Relaxed structures: Y2BiO2

The amount of S in Y2BiO2 was varied, by putting it in place of one O atom in cells of 25 and 10 atoms. In each cell the atoms and the lattice relaxed.

Y2BiO2 (I4/mmm), relaxed in PBE:
{"group": "I4/mmm", "cell": {"a": 3.888, "c": 13.576}, "sites": [["Bi", "2a", 0, 0, 0], ["O", "4d", 0, 0.5, 0.25], ["Y", "4e", 0, 0, 0.331]]}

S substituting for O in Y2BiO2 (I4/mmm), 10% S, relaxed in PBE:
{"group": "I-4", "cell": {"a": 8.839, "c": 13.675}, "sites": [["Bi", "2a", 0, 0, 0], ["Bi", "8g", 0.0929, 0.2962, 0.5007], ["O", "2c", 0, 0.5, 0.25], ["O", "8g", 0.0976, 0.7962, 0.2508], ["O", "8g", 0.1012, 0.8073, 0.7524], ["S", "2d", 0, 0.5, 0.75], ["Y", "4e", 0, 0, 0.3283], ["Y", "8g", 0.1012, 0.3013, 0.1699], ["Y", "8g", 0.1143, 0.2781, 0.8382]]}

S substituting for O in Y2BiO2 (I4/mmm), 10% S, relaxed in r2SCAN+SOC:
{"group": "I-4", "cell": {"a": 8.826, "c": 13.467}, "sites": [["Bi", "2a", 0, 0, 0], ["Bi", "8g", 0.0933, 0.2972, 0.5005], ["O", "2c", 0, 0.5, 0.25], ["O", "8g", 0.0975, 0.7963, 0.2511], ["O", "8g", 0.1013, 0.8076, 0.7521], ["S", "2d", 0, 0.5, 0.75], ["Y", "4e", 0, 0, 0.3295], ["Y", "8g", 0.1011, 0.3011, 0.1693], ["Y", "8g", 0.114, 0.2777, 0.8389]]}

S substituting for O in Y2BiO2 (I4/mmm), 25% S, relaxed in PBE:
10
Lattice="4.0523 4.0523 0 4.061 -4.061 0 -2.0262 -2.0262 -6.8785" pbc="T T T"
Y 3.88 -4.058 -4.618
Y 4.238 -0.007 -4.618
O 2.033 -4.059 -3.439
O 0.002 -2.028 -3.439
O 4.059 -2.033 -3.439
S 2.028 -0.002 -3.439
Y 2.034 -2.212 -2.261
Y 6.084 -1.854 -2.261
Bi 4.028 -4.028 0
Bi 4.09 -0.037 0

S substituting for O in Y2BiO2 (I4/mmm), 25% S, relaxed in r2SCAN+SOC:
10
Lattice="4.0555 4.0555 0 4.0644 -4.0644 0 -2.0277 -2.0277 -6.7496" pbc="T T T"
Y 3.881 -4.062 -4.542
Y 4.243 -0.007 -4.542
O 2.034 -4.062 -3.375
O 0.002 -2.03 -3.375
O 4.062 -2.034 -3.375
S 2.03 -0.002 -3.375
Y 2.035 -2.215 -2.207
Y 6.09 -1.854 -2.207
Bi 4.026 -4.026 0
Bi 4.098 -0.043 0
